Relaxed structures: SnPb3F4Br4

A uniaxial stress strained SnPb3F4Br4 along [010]. Positive strain is tensile. Indices refer to the conventional cell of the ordered crystal (Cm). The atoms and the rest of the lattice relaxed, so that the only stress is the imposed one.

SnPb3F4Br4 (Cm), relaxed in r2SCAN+rVV10 (VASP) (doubtful: the cells may differ in a second way, such as a distortion that only some of them made, so their differences needn't come from the stated change):
{"group": "Cm", "cell": {"a": 12.235, "b": 8.866, "c": 7.011, "beta": 123.68}, "sites": [["Br", "2a", 0.3223, 0, 0.6894], ["Br", "2a", 0.3263, 0.5, 0.7016], ["Br", "4b", 0.4301, 0.2361, 0.2928], ["F", "2a", 0.1513, 0, 0.1144], ["F", "2a", 0.1629, 0.5, 0.1244], ["F", "4b", 0.0843, 0.2439, 0.8743], ["Pb", "2a", 0.0649, 0.5, 0.7197], ["Pb", "4b", 0.187, 0.2533, 0.2824], ["Sn", "2a", 0.0695, 0, 0.7514]]}

SnPb3F4Br4 (Cm), relaxed in optB88-vdW (CP2K) (doubtful: the cells may differ in a second way, such as a distortion that only some of them made, so their differences needn't come from the stated change):
{"group": "Cm", "cell": {"a": 12.433, "b": 9.093, "c": 7.083, "beta": 122.5}, "sites": [["Br", "2a", 0.3156, 0, 0.6888], ["Br", "2a", 0.3205, 0.5, 0.6998], ["Br", "4b", 0.4362, 0.2408, 0.2977], ["F", "2a", 0.1526, 0, 0.1155], ["F", "2a", 0.1538, 0.5, 0.1232], ["F", "4b", 0.0897, 0.2452, 0.8749], ["Pb", "2a", 0.0624, 0.5, 0.7207], ["Pb", "4b", 0.1874, 0.2528, 0.28], ["Sn", "2a", 0.0685, 0, 0.7467]]}

SnPb3F4Br4 (Cm), -1.6% uniaxial strain along [010], relaxed in rVV10 (our DFT code):
{"group": "Cm", "cell": {"a": 12.248, "b": 8.87, "c": 6.656, "beta": 117.44}, "sites": [["Br", "2a", 0.2997, 0, 0.7043], ["Br", "2a", 0.3032, 0.5, 0.71], ["Br", "4b", 0.4471, 0.24, 0.2866], ["F", "2a", 0.1511, 0, 0.1146], ["F", "2a", 0.1593, 0.5, 0.1224], ["F", "4b", 0.093, 0.2449, 0.8737], ["Pb", "2a", 0.0521, 0.5, 0.7092], ["Pb", "4b", 0.1977, 0.2529, 0.2911], ["Sn", "2a", 0.0591, 0, 0.7368]]}

SnPb3F4Br4 (Cm), -1.6% uniaxial strain along [010], relaxed in r2SCAN+rVV10 (VASP) (doubtful: the cells may differ in a second way, such as a distortion that only some of them made, so their differences needn't come from the stated change):
{"group": "Cm", "cell": {"a": 12.086, "b": 8.754, "c": 6.588, "beta": 116.79}, "sites": [["Br", "2a", 0.2973, 0, 0.7021], ["Br", "2a", 0.3009, 0.5, 0.7087], ["Br", "4b", 0.4484, 0.236, 0.2868], ["F", "2a", 0.1495, 0, 0.1103], ["F", "2a", 0.1605, 0.5, 0.1204], ["F", "4b", 0.0939, 0.2442, 0.8769], ["Pb", "2a", 0.0515, 0.5, 0.7117], ["Pb", "4b", 0.1984, 0.2534, 0.2892], ["Sn", "2a", 0.059, 0, 0.741]]}

SnPb3F4Br4 (Cm), -1.6% uniaxial strain along [010], relaxed in optB88-vdW (CP2K) (doubtful: the cells may differ in a second way, such as a distortion that only some of them made, so their differences needn't come from the stated change):
{"group": "Cm", "cell": {"a": 12.376, "b": 8.947, "c": 6.848, "beta": 118.45}, "sites": [["Br", "2a", 0.3043, 0, 0.6973], ["Br", "2a", 0.3073, 0.5, 0.7034], ["Br", "4b", 0.4435, 0.2407, 0.2938], ["F", "2a", 0.1461, 0, 0.1136], ["F", "2a", 0.1532, 0.5, 0.1208], ["F", "4b", 0.0985, 0.2448, 0.876], ["Pb", "2a", 0.0558, 0.5, 0.7148], ["Pb", "4b", 0.1936, 0.2526, 0.2853], ["Sn", "2a", 0.0621, 0, 0.7401]]}

SnPb3F4Br4 (Cm), -0.8% uniaxial strain along [010], relaxed in rVV10 (our DFT code):
{"group": "Cm", "cell": {"a": 12.242, "b": 8.942, "c": 6.627, "beta": 117.57}, "sites": [["Br", "2a", 0.2998, 0, 0.7043], ["Br", "2a", 0.3036, 0.5, 0.711], ["Br", "4b", 0.447, 0.2392, 0.2859], ["F", "2a", 0.1512, 0, 0.1155], ["F", "2a", 0.1595, 0.5, 0.1237], ["F", "4b", 0.0928, 0.2447, 0.8729], ["Pb", "2a", 0.052, 0.5, 0.7094], ["Pb", "4b", 0.1976, 0.2531, 0.2908], ["Sn", "2a", 0.0591, 0, 0.737]]}

SnPb3F4Br4 (Cm), -0.8% uniaxial strain along [010], relaxed in optB88-vdW (CP2K) (doubtful: the cells may differ in a second way, such as a distortion that only some of them made, so their differences needn't come from the stated change):
{"group": "Cm", "cell": {"a": 12.448, "b": 9.02, "c": 7.125, "beta": 122.78}, "sites": [["Br", "2a", 0.3162, 0, 0.6902], ["Br", "2a", 0.3201, 0.5, 0.6998], ["Br", "4b", 0.4354, 0.2406, 0.2983], ["F", "2a", 0.1529, 0, 0.1153], ["F", "2a", 0.161, 0.5, 0.1238], ["F", "4b", 0.0868, 0.2455, 0.8737], ["Pb", "2a", 0.0628, 0.5, 0.7202], ["Pb", "4b", 0.1873, 0.2528, 0.2802], ["Sn", "2a", 0.0679, 0, 0.7463]]}

SnPb3F4Br4 (Cm), +0.8% uniaxial strain along [010], relaxed in rVV10 (our DFT code):
{"group": "Cm", "cell": {"a": 12.228, "b": 9.086, "c": 6.559, "beta": 117.49}, "sites": [["Br", "2a", 0.2987, 0, 0.7036], ["Br", "2a", 0.3031, 0.5, 0.7122], ["Br", "4b", 0.4471, 0.2378, 0.2852], ["F", "2a", 0.1514, 0, 0.1172], ["F", "2a", 0.1598, 0.5, 0.126], ["F", "4b", 0.0931, 0.2444, 0.8714], ["Pb", "2a", 0.0517, 0.5, 0.71], ["Pb", "4b", 0.198, 0.2534, 0.29], ["Sn", "2a", 0.0589, 0, 0.7377]]}

SnPb3F4Br4 (Cm), +0.8% uniaxial strain along [010], relaxed in r2SCAN+rVV10 (VASP) (doubtful: the cells may differ in a second way, such as a distortion that only some of them made, so their differences needn't come from the stated change):
{"group": "Cm", "cell": {"a": 12.226, "b": 8.968, "c": 6.208, "beta": 111.1}, "sites": [["Br", "2a", 0.2728, 0, 0.6976], ["Br", "2a", 0.2738, 0.5, 0.6953], ["Br", "4b", 0.4661, 0.2328, 0.2915], ["F", "2a", 0.1488, 0, 0.1183], ["F", "2a", 0.16, 0.5, 0.1221], ["F", "4b", 0.1016, 0.2435, 0.8737], ["Pb", "2a", 0.044, 0.5, 0.7201], ["Pb", "4b", 0.2043, 0.2554, 0.2824], ["Sn", "2a", 0.0564, 0, 0.7517]]}

SnPb3F4Br4 (Cm), +1.6% uniaxial strain along [010], relaxed in rVV10 (our DFT code):
{"group": "Cm", "cell": {"a": 12.221, "b": 9.158, "c": 6.531, "beta": 117.59}, "sites": [["Br", "2a", 0.2985, 0, 0.7034], ["Br", "2a", 0.3033, 0.5, 0.7132], ["Br", "4b", 0.447, 0.237, 0.2846], ["F", "2a", 0.1517, 0, 0.1181], ["F", "2a", 0.1602, 0.5, 0.1272], ["F", "4b", 0.0928, 0.2442, 0.8707], ["Pb", "2a", 0.0516, 0.5, 0.7101], ["Pb", "4b", 0.198, 0.2536, 0.2897], ["Sn", "2a", 0.059, 0, 0.738]]}

SnPb3F4Br4 (Cm), +1.6% uniaxial strain along [010], relaxed in r2SCAN+rVV10 (VASP) (doubtful: the cells may differ in a second way, such as a distortion that only some of them made, so their differences needn't come from the stated change):
{"group": "Cm", "cell": {"a": 12.208, "b": 9.039, "c": 6.199, "beta": 111.54}, "sites": [["Br", "2a", 0.2738, 0, 0.6981], ["Br", "2a", 0.275, 0.5, 0.6972], ["Br", "4b", 0.4649, 0.2318, 0.2903], ["F", "2a", 0.1494, 0, 0.1188], ["F", "2a", 0.1601, 0.5, 0.1233], ["F", "4b", 0.1014, 0.2432, 0.8732], ["Pb", "2a", 0.0446, 0.5, 0.7195], ["Pb", "4b", 0.2037, 0.2556, 0.2826], ["Sn", "2a", 0.057, 0, 0.7509]]}

SnPb3F4Br4 (Cm), +1.6% uniaxial strain along [010], relaxed in optB88-vdW (CP2K) (doubtful: the cells may differ in a second way, such as a distortion that only some of them made, so their differences needn't come from the stated change):
{"group": "Cm", "cell": {"a": 12.34, "b": 9.238, "c": 6.678, "beta": 118.13}, "sites": [["Br", "2a", 0.3015, 0, 0.6986], ["Br", "2a", 0.306, 0.5, 0.7088], ["Br", "4b", 0.4455, 0.2363, 0.29], ["F", "2a", 0.147, 0, 0.1155], ["F", "2a", 0.1603, 0.5, 0.1282], ["F", "4b", 0.0945, 0.2454, 0.8719], ["Pb", "2a", 0.0545, 0.5, 0.7155], ["Pb", "4b", 0.1952, 0.2534, 0.2847], ["Sn", "2a", 0.0603, 0, 0.7401]]}

SnPb3F4Br4 (Cm), +1.6% uniaxial strain along [010], other dimensions held, relaxed in rVV10 (our DFT code):
{"group": "Cm", "cell": {"a": 12.234, "b": 9.158, "c": 6.606, "beta": 117.71}, "sites": [["Br", "2a", 0.2985, 0, 0.6988], ["Br", "2a", 0.3032, 0.5, 0.7082], ["Br", "4b", 0.4475, 0.2367, 0.2892], ["F", "2a", 0.1515, 0, 0.117], ["F", "2a", 0.1602, 0.5, 0.126], ["F", "4b", 0.0926, 0.2442, 0.872], ["Pb", "2a", 0.0527, 0.5, 0.7125], ["Pb", "4b", 0.1969, 0.2536, 0.2873], ["Sn", "2a", 0.0599, 0, 0.7405]]}

SnPb3F4Br4 (Cm), +1.6% uniaxial strain along [010], other dimensions held, relaxed in r2SCAN+rVV10 (our DFT code):
{"group": "Cm", "cell": {"a": 12.064, "b": 9.033, "c": 6.585, "beta": 117.75}, "sites": [["Br", "2a", 0.3067, 0, 0.6943], ["Br", "2a", 0.3123, 0.5, 0.7089], ["Br", "4b", 0.4441, 0.2313, 0.289], ["F", "2a", 0.1458, 0, 0.1118], ["F", "2a", 0.1592, 0.5, 0.1242], ["F", "4b", 0.0914, 0.2429, 0.8764], ["Pb", "2a", 0.0548, 0.5, 0.715], ["Pb", "4b", 0.1945, 0.2541, 0.2843], ["Sn", "2a", 0.0613, 0, 0.7466]]}

SnPb3F4Br4 (Cm), +1.6% uniaxial strain along [010], other dimensions held, relaxed in optB88-vdW (CP2K) (doubtful: the cells may differ in a second way, such as a distortion that only some of them made, so their differences needn't come from the stated change):
{"group": "Cm", "cell": {"a": 12.437, "b": 9.238, "c": 7.085, "beta": 122.62}, "sites": [["Br", "2a", 0.314, 0, 0.686], ["Br", "2a", 0.319, 0.5, 0.6981], ["Br", "4b", 0.4375, 0.2382, 0.3009], ["F", "2a", 0.1529, 0, 0.1161], ["F", "2a", 0.1608, 0.5, 0.1255], ["F", "4b", 0.0866, 0.245, 0.8732], ["Pb", "2a", 0.0617, 0.5, 0.7222], ["Pb", "4b", 0.188, 0.2534, 0.2773], ["Sn", "2a", 0.0672, 0, 0.7491]]}
